Computed properties of Zr2ReRh (P4/mmm)

This crystal was modelled from Zr2MnRh (P4/mmm) by replacing Mn by Fe, then replacing Fe by Re.

Method
We optimised the atoms and lattice with plane-wave r2SCAN in our DFT code, keeping the symmetry. For comparison we relaxed it with the hybrid HSE06 (our DFT code), PBEsol (our DFT code) and the machine-learned potential MACE-MPA-0.

Computing times, on virtual CPUs of a shared Intel Xeon server
Method | k-points | One run
r2SCAN (our DFT code) | 12×12×6 | 71 s on 1 CPU
r2SCAN (VASP) | 12×12×6 | not given
PBEsol (our DFT code) | 12×12×6 | 79 s on 1 CPU
LAK (VASP) | 12×12×6 | not given
HSE06 (our DFT code) | 10×10×5 | 60 s on 4 CPUs
MACE-MPA-0 | n/a | under 1 s on 1 CPU
PBEsol+DMFT (w2dynamics) | 16×16×8 | not given
One run is the wall time to compute the 4-atom cell from scratch, at fixed geometry with those k-points, plus any analysis of its bands, orbitals and charges, which differs between methods. DMFT's k-points and times are for primitive cells, which can have fewer atoms, and one run covers its bands and all the iterations of its loop.

The Fermi velocity is from interpolated bands, which at times puts it 10 to 20% too low. HSE06 tends to make a metal's bands too wide and its moments too large, so a GGA is often nearer to measurement. The density of states is a broadened average over interpolated bands, and can be 20% or more from the value at the Fermi level itself.

Properties
Property | r2SCAN | HSE06 | PBEsol | MACE-MPA-0
Formation energy (eV/atom) | −0.656 | −0.760 | −0.587 | −0.594
Volume per atom (Å³) | 17.70 | 17.57 | 17.27 | 17.85
Bulk modulus (GPa) | n/a | 193 | 196 | 194
Density of states at E_F (states/eV per atom) | 0.28 | 0.25 | 0.29 | n/a
Shear modulus (GPa) | n/a | 82 | 79 | 75
Debye temperature from elasticity (K) | n/a | 348 | 341 | 334
Highest phonon at Γ (cm⁻¹) | 276 | 284 | 272 | 231
Mean Fermi velocity (10⁵ m/s) | 5.0 | 5.1 | 4.6 | n/a

It has no band gap in r2SCAN, and the states at the Fermi level are mainly Zr d and Rh d. It has none in HSE06 either. With 16×16×8 k-points in place of 12×12×6, r2SCAN gives a mean Fermi velocity of 5.4 × 10⁵ m/s. Dynamical mean-field theory (PBEsol+DMFT in w2dynamics; U = 4.5 eV and J = 0.67 eV on Rh d) describes the paramagnet at 600 K. Such results depend on U and J. The paramagnet is a Fermi liquid. It has a mass enhancement of 1.0 and no large unscreened d moment.

Stability
At 0 K, r2SCAN finds no imaginary vibration at the zone centre.

Structure
The crystal is tetragonal (P4/mmm). Its primitive cell in fractional coordinates:
a, b, c = 3.296, 3.296, 6.517 Å; α, β, γ = 90°, 90°, 90°
Re 0.5 0.5 0
Zr 0 0 0.2458
Zr 0 0 0.7542
Rh 0.5 0.5 0.5